Relaxed structures: AuAgF6

In AuAgF6, every F atom was replaced by Cl or Br. Each began in the structure of AuAgF6, and the atoms and the lattice relaxed within its symmetry.

AuAgF6 (R-3), relaxed in HSE06 (our DFT code) (doubtful: two programs disagree under PBEsol):
{"group": "R-3", "cell": {"a": 5.773, "c": 14.933}, "sites": [["Ag", "3a", 0, 0, 0], ["Au", "3b", 0, 0, 0.5], ["F", "18f", 0.0421, 0.616, 0.2405]]}

AuAgF6 (R-3), relaxed in BEEF-vdW (VASP) (doubtful: it relaxed to a cell whose proportions differ from the given one's by over 8%):
{"group": "R-3", "cell": {"a": 5.403, "c": 15.419}, "sites": [["Ag", "3a", 0, 0, 0], ["Au", "3b", 0, 0, 0.5], ["F", "18f", 0.0086, 0.7064, 0.576]]}

AuAgF6 (R-3), relaxed in LDA (Quantum ESPRESSO):
{"group": "R-3", "cell": {"a": 5.336, "c": 14.521}, "sites": [["Ag", "3a", 0, 0, 0], ["Au", "3b", 0, 0, 0.5], ["F", "18f", 0.0179, 0.6225, 0.2453]]}

AuAgF6 (R-3), relaxed in HISS (our DFT code):
{"group": "R-3", "cell": {"a": 5.774, "c": 15.018}, "sites": [["Ag", "3a", 0, 0, 0], ["Au", "3b", 0, 0, 0.5], ["F", "18f", 0.0455, 0.6172, 0.2393]]}

AuAgF6 (R-3), relaxed in WC (SIESTA) (doubtful: it relaxed to a cell whose proportions differ from the given one's by over 8%):
{"group": "R-3", "cell": {"a": 5.06, "c": 14.985}, "sites": [["Ag", "3a", 0, 0, 0], ["Au", "3b", 0, 0, 0.5], ["F", "18f", 0.0119, 0.6906, 0.4214]]}

AuAgCl6 (R-3), relaxed in PBEsol (our DFT code):
{"group": "R-3", "cell": {"a": 6.282, "c": 16.689}, "sites": [["Ag", "3a", 0, 0, 0], ["Au", "3b", 0, 0, 0.5], ["Cl", "18f", 0.0112, 0.3147, 0.5818]]}

AuAgCl6 (R-3), relaxed in r2SCAN (our DFT code):
{"group": "R-3", "cell": {"a": 6.282, "c": 17.08}, "sites": [["Ag", "3a", 0, 0, 0], ["Au", "3b", 0, 0, 0.5], ["Cl", "18f", 0.004, 0.6932, 0.5803]]}

AuAgCl6 (R-3), relaxed in BEEF-vdW (VASP):
{"group": "R-3", "cell": {"a": 6.434, "c": 17.481}, "sites": [["Ag", "3a", 0, 0, 0], ["Au", "3b", 0, 0, 0.5], ["Cl", "18f", 0.0009, 0.6943, 0.4206]]}

AuAgCl6 (R-3), relaxed in HISS (our DFT code):
{"group": "R-3", "cell": {"a": 6.326, "c": 17.24}, "sites": [["Ag", "3a", 0, 0, 0], ["Au", "3b", 0, 0, 0.5], ["Cl", "18f", 0.0127, 0.3051, 0.4226]]}

AuAgCl6 (R-3), relaxed in WC (SIESTA):
{"group": "R-3", "cell": {"a": 6.012, "c": 16.91}, "sites": [["Ag", "3a", 0, 0, 0], ["Au", "3b", 0, 0, 0.5], ["Cl", "18f", 0.0063, 0.649, 0.9152]]}

AuAgBr6 (R-3), relaxed in PBEsol (our DFT code) (doubtful: two programs disagree under PBEsol):
{"group": "R-3", "cell": {"a": 6.688, "c": 17.32}, "sites": [["Ag", "3a", 0, 0, 0], ["Au", "3b", 0, 0, 0.5], ["Br", "18f", 0.0102, 0.693, 0.5835]]}

AuAgBr6 (R-3), relaxed in r2SCAN (our DFT code) (doubtful: two programs disagree under PBEsol):
{"group": "R-3", "cell": {"a": 6.687, "c": 17.895}, "sites": [["Ag", "3a", 0, 0, 0], ["Au", "3b", 0, 0, 0.5], ["Br", "18f", 0.0064, 0.6915, 0.5817]]}

AuAgBr6 (R-3), relaxed in LDA (GPAW):
{"group": "R-3", "cell": {"a": 6.281, "c": 17.897}, "sites": [["Ag", "3a", 0, 0, 0], ["Au", "3b", 0, 0, 0.5], ["Br", "18f", 0.0045, 0.6553, 0.9155]]}

AuAgBr6 (R-3), relaxed in BEEF-vdW (VASP):
{"group": "R-3", "cell": {"a": 6.887, "c": 18.228}, "sites": [["Ag", "3a", 0, 0, 0], ["Au", "3b", 0, 0, 0.5], ["Br", "18f", 0.0057, 0.3122, 0.5816]]}

AuAgBr6 (R-3), relaxed in HISS (our DFT code):
{"group": "R-3", "cell": {"a": 6.653, "c": 18.082}, "sites": [["Ag", "3a", 0, 0, 0], ["Au", "3b", 0, 0, 0.5], ["Br", "18f", 0.012, 0.3111, 0.421]]}

AuAgBr6 (R-3), relaxed in WC (SIESTA) (doubtful: it relaxed to a cell whose proportions differ from the given one's by over 8%):
{"group": "R-3", "cell": {"a": 6.209, "c": 18.392}, "sites": [["Ag", "3a", 0, 0, 0], ["Au", "3b", 0, 0, 0.5], ["Br", "18f", 0.0097, 0.6987, 0.2483]]}
